Relaxed structures: PbZn3SSe3

In PbZn3SSe3, every Pb atom was replaced by Mg or Sn. Each began in the structure of PbZn3SSe3, and the atoms and the lattice relaxed within its symmetry.

PbZn3SSe3 (Pmm2), relaxed in vdW-DF3-opt2 (Quantum ESPRESSO):
{"group": "Pmm2", "cell": {"a": 4.044, "b": 8.921, "c": 5.605}, "sites": [["Pb", "1d", 0.5, 0.5, 0.493], ["S", "1a", 0, 0, 0.7252], ["Se", "1b", 0, 0.5, 0.8567], ["Se", "2h", 0.5, 0.2123, 0.2274], ["Zn", "1c", 0.5, 0, 0.4983], ["Zn", "2g", 0, 0.2114, 0.986]]}

MgZn3SSe3 (Pmm2), relaxed in r2SCAN (our DFT code):
{"group": "Pmm2", "cell": {"a": 3.999, "b": 8.04, "c": 5.653}, "sites": [["Mg", "1d", 0.5, 0.5, 0.4958], ["S", "1a", 0, 0, 0.7441], ["Se", "1b", 0, 0.5, 0.7704], ["Se", "2h", 0.5, 0.2373, 0.2441], ["Zn", "1c", 0.5, 0, 0.5153], ["Zn", "2g", 0, 0.235, 0.9931]]}

MgZn3SSe3 (Pmm2), relaxed in PBEsol (our DFT code):
{"group": "Pmm2", "cell": {"a": 3.976, "b": 8.005, "c": 5.627}, "sites": [["Mg", "1d", 0.5, 0.5, 0.4951], ["S", "1a", 0, 0, 0.7435], ["Se", "1b", 0, 0.5, 0.7733], ["Se", "2h", 0.5, 0.236, 0.2433], ["Zn", "1c", 0.5, 0, 0.5161], ["Zn", "2g", 0, 0.2342, 0.9927]]}

SnZn3SSe3 (Pmm2), unstable to distortion according to a learned potential, relaxed in PBEsol (our DFT code):
{"group": "Pmm2", "cell": {"a": 3.975, "b": 8.914, "c": 5.502}, "sites": [["S", "1a", 0, 0, 0.7287], ["Se", "1b", 0, 0.5, 0.8463], ["Se", "2h", 0.5, 0.2135, 0.2322], ["Sn", "1d", 0.5, 0.5, 0.4883], ["Zn", "1c", 0.5, 0, 0.4989], ["Zn", "2g", 0, 0.2117, 0.9867]]}

SnZn3SSe3 (Pmm2), unstable to distortion according to a learned potential, relaxed in vdW-DF3-opt2 (Quantum ESPRESSO):
{"group": "Pmm2", "cell": {"a": 4.01, "b": 9.124, "c": 5.459}, "sites": [["S", "1a", 0, 0, 0.7283], ["Se", "1b", 0, 0.5, 0.8473], ["Se", "2h", 0.5, 0.2139, 0.2349], ["Sn", "1d", 0.5, 0.5, 0.4859], ["Zn", "1c", 0.5, 0, 0.4959], ["Zn", "2g", 0, 0.21, 0.9864]]}
